Triclinic SrAu2SiSSe3 from first principles

SrAu2SiSSe3 was modelled from SrAg2SiSSe3 (P1) by replacing Ag by Au.

Method
We optimised the atoms and lattice with plane-wave r2SCAN in our DFT code. We then ran G0W0@r2SCAN (VASP) on the result. For comparison we relaxed it with PBEsol (our DFT code).

Computing times, on virtual CPUs of a shared AMD EPYC server
Method | k-points | One run
r2SCAN (our DFT code) | 7×7×7 | 3.5 min on 2 CPUs
PBEsol (our DFT code) | 7×7×7 | 3.9 min on 1 CPU
r2SCAN+SOC (our DFT code) | 7×7×7 | 1.7 min on 8 CPUs
OFR2 (VASP) | 7×7×7 | not given
DD-RSH-CAM+SOC (our DFT code) | 4×4×4 | 6.4 min on 8 CPUs
HSE06 (our DFT code) | 7×7×7 | 97 s on 12 CPUs
G0W0@r2SCAN (VASP) | 3×2×2 | not given
evGW@r2SCAN (VASP) | 3×2×2 | not given
One run is the wall time to compute the 8-atom cell from scratch, at fixed geometry with those k-points, plus any analysis of its bands, orbitals and charges, which differs between methods. One run of DD-RSH-CAM+SOC (our DFT code) leaves out the run for its permittivity.

The cell's proportions changed by 25% as it relaxed. The G0W0@r2SCAN k-mesh misses a band edge, which was reached by a step of 0.17 eV along the r2SCAN bands. The formation energy's elemental references include the S8 molecule.

Structure
data_SrAu2SiSSe3
_symmetry_space_group_name_H-M 'P1'
_symmetry_Int_Tables_number 1
_cell_length_a 6.469
_cell_length_b 6.492
_cell_length_c 6.565
_cell_angle_alpha 62.47
_cell_angle_beta 82.01
_cell_angle_gamma 60.4
loop_
_atom_site_label
_atom_site_fract_x
_atom_site_fract_y
_atom_site_fract_z
Si1 0.1938 0.3043 0.179
S1 0.8807 0.276 0.1668
Se1 0.1711 0.6701 0.8455
Se2 0.5437 0.9342 0.199
Se3 0.2014 0.3399 0.5096
Sr1 0.6542 0.7735 0.7249
Au1 0.0068 0.9994 0.9906
Au2 0.3979 0.6131 0.374

Properties
Method | Band gap (eV) | Formation energy (eV/atom) | Volume per atom (Å³) | Harmonic-mean electron mass (m_e)
r2SCAN | 1.44 | −0.843 | 26.39 | 0.285
G0W0@r2SCAN | 2.13 | n/a | n/a | n/a
PBEsol | 0.72 | −0.703 | 24.89 | n/a

In r2SCAN the gap is indirect; the valence edge is mainly Au s, Au d and Se p. evGW@r2SCAN tends to overestimate gaps. The self-consistent evGW@r2SCAN in the program VASP gives a band gap of 2.35 eV.

Stability
At 0 K, r2SCAN finds no imaginary vibration at the zone centre, though the machine-learned potential MACE-MPA-0 finds a vibration that is very soft or unstable.